Relaxed structures: Zr2AuZn

Films of Zr2AuZn with (110) faces were cut to different thicknesses. Each has the bulk's composition, and bare surfaces. The in-plane lattice was held at the bulk's, and all atoms relaxed.

Zr2AuZn (P4/mmm), relaxed in r2SCAN+SOC:
{"group": "P4/mmm", "cell": {"a": 3.13, "c": 7.737}, "sites": [["Au", "1c", 0.5, 0.5, 0], ["Zn", "1d", 0.5, 0.5, 0.5], ["Zr", "2g", 0, 0, 0.2571]]}

The (110) surface of Zr2AuZn (P4/mmm), 4.4 Å film, relaxed in r2SCAN:
8
Lattice="7.7511 0 0 0 4.4274 0 0 0 15.1852" pbc="T T F"
Zr 1.985 2.214 6.458
Zr 5.767 2.214 6.458
Zn 3.876 0 6.64
Au 0 0 6.688
Au 0 2.214 8.497
Zn 3.876 2.214 8.545
Zr 1.985 0 8.728
Zr 5.767 0 8.728

The (110) surface of Zr2AuZn (P4/mmm), 4.4 Å film, relaxed in PBEsol:
8
Lattice="7.7199 0 0 0 4.3707 0 0 0 15.1852" pbc="T T F"
Zr 1.961 2.185 6.477
Zr 5.759 2.185 6.477
Au 0 0 6.688
Zn 3.86 0 6.669
Au 0 2.185 8.497
Zn 3.86 2.185 8.516
Zr 1.961 0 8.708
Zr 5.759 0 8.708

The (110) surface of Zr2AuZn (P4/mmm), 4.4 Å film, relaxed in r2SCAN+SOC:
8
Lattice="7.7376 0 0 0 4.4261 0 0 0 15.1852" pbc="T T F"
Zr 1.95 2.213 6.456
Zr 5.788 2.213 6.456
Au 0 0 6.685
Zn 3.869 0 6.671
Au 0 2.213 8.5
Zn 3.869 2.213 8.514
Zr 1.95 0 8.729
Zr 5.788 0 8.729

The (110) surface of Zr2AuZn (P4/mmm), 6.6 Å film, relaxed in r2SCAN:
12
Lattice="7.7511 0 0 0 4.4274 0 0 0 17.3703" pbc="T T F"
Au 0 0 6.544
Zr 1.919 2.214 6.539
Zr 5.832 2.214 6.539
Zn 3.876 0 6.611
Zr 1.978 0 8.685
Zr 5.773 0 8.685
Au 0 2.214 8.685
Zn 3.876 2.214 8.685
Au 0 0 10.827
Zn 3.876 0 10.76
Zr 1.919 2.214 10.831
Zr 5.832 2.214 10.831

The (110) surface of Zr2AuZn (P4/mmm), 6.6 Å film, relaxed in PBEsol:
12
Lattice="7.7199 0 0 0 4.3707 0 0 0 17.3703" pbc="T T F"
Au 0 0 6.581
Zn 3.86 0 6.607
Zr 1.913 2.185 6.568
Zr 5.807 2.185 6.568
Zr 1.984 0 8.685
Zr 5.736 0 8.685
Au 0 2.185 8.685
Zn 3.86 2.185 8.685
Au 0 0 10.789
Zn 3.86 0 10.764
Zr 1.913 2.185 10.802
Zr 5.807 2.185 10.802

The (110) surface of Zr2AuZn (P4/mmm), 6.6 Å film, relaxed in r2SCAN+SOC:
12
Lattice="7.7376 0 0 0 4.4261 0 0 0 17.3703" pbc="T T F"
Zr 1.905 2.213 6.532
Zr 5.832 2.213 6.532
Au 0 0 6.564
Zn 3.869 0 6.601
Zr 1.973 0 8.685
Zr 5.764 0 8.685
Au 0 2.213 8.685
Zn 3.869 2.213 8.685
Au 0 0 10.806
Zn 3.869 0 10.769
Zr 1.905 2.213 10.838
Zr 5.832 2.213 10.838

The (110) surface of Zr2AuZn (P4/mmm), 8.7 Å film, relaxed in r2SCAN:
16
Lattice="7.7511 0 0 0 4.4274 0 0 0 19.5555" pbc="T T F"
Zr 1.899 2.214 6.479
Zr 5.852 2.214 6.479
Au 0 0 6.588
Zn 3.876 0 6.588
Zn 3.876 2.214 8.546
Au 0 2.214 8.633
Zr 2.009 0 8.717
Zr 5.742 0 8.717
Zr 2.009 2.214 10.838
Zr 5.742 2.214 10.838
Au 0 0 10.923
Zn 3.876 0 11.009
Au 0 2.214 12.967
Zn 3.876 2.214 12.968
Zr 1.899 0 13.077
Zr 5.852 0 13.077

The (110) surface of Zr2AuZn (P4/mmm), 8.7 Å film, relaxed in PBEsol:
16
Lattice="7.7199 0 0 0 4.3707 0 0 0 19.5555" pbc="T T F"
Zr 1.879 2.185 6.518
Zr 5.841 2.185 6.518
Au 0 0 6.637
Zn 3.86 0 6.615
Zn 3.86 2.185 8.551
Zr 2.006 0 8.731
Zr 5.714 0 8.731
Au 0 2.185 8.67
Zr 2.006 2.185 10.824
Zr 5.714 2.185 10.824
Au 0 0 10.885
Zn 3.86 0 11.005
Au 0 2.185 12.919
Zn 3.86 2.185 12.94
Zr 1.879 0 13.037
Zr 5.841 0 13.037

The (110) surface of Zr2AuZn (P4/mmm), 8.7 Å film, relaxed in r2SCAN+SOC:
16
Lattice="7.7376 0 0 0 4.4261 0 0 0 19.5555" pbc="T T F"
Zr 1.882 2.213 6.476
Zr 5.855 2.213 6.476
Au 0 0 6.605
Zn 3.869 0 6.582
Zn 3.869 2.213 8.539
Au 0 2.213 8.634
Zr 2.003 0 8.719
Zr 5.735 0 8.719
Zr 2.003 2.213 10.837
Zr 5.735 2.213 10.837
Au 0 0 10.922
Zn 3.869 0 11.017
Au 0 2.213 12.951
Zn 3.869 2.213 12.973
Zr 1.882 0 13.08
Zr 5.855 0 13.08
